Relaxed structures: AlNbO4

In AlNbO4, every Al atom was replaced by Sc or Ga. Each began in the structure of AlNbO4, and the atoms and the lattice relaxed within its symmetry.

GaNbO4 (C2/m), relaxed in LDA (GPAW):
{"group": "C2/m", "cell": {"a": 12.434, "b": 3.765, "c": 6.573, "beta": 107.91}, "sites": [["Ga", "4i", 0.1981, 0, 0.3152], ["Nb", "4i", 0.103, 0, 0.7296], ["O", "4i", 0.053, 0, 0.3655], ["O", "4i", 0.137, 0, 0.0105], ["O", "4i", 0.1371, 0.5, 0.7008], ["O", "4i", 0.2424, 0.5, 0.3545]]}

ScNbO4 (C2/m), held on the lattice of AlNbO4, relaxed in LDA (GPAW):
{"group": "C2/m", "cell": {"a": 12.029, "b": 3.723, "c": 6.415, "beta": 107.88}, "sites": [["Nb", "4i", 0.1008, 0, 0.7288], ["O", "4i", 0.0571, 0, 0.382], ["O", "4i", 0.1078, 0, 0.0053], ["O", "4i", 0.134, 0.5, 0.7266], ["O", "4i", 0.2455, 0.5, 0.3449], ["Sc", "4i", 0.1986, 0, 0.3026]]}
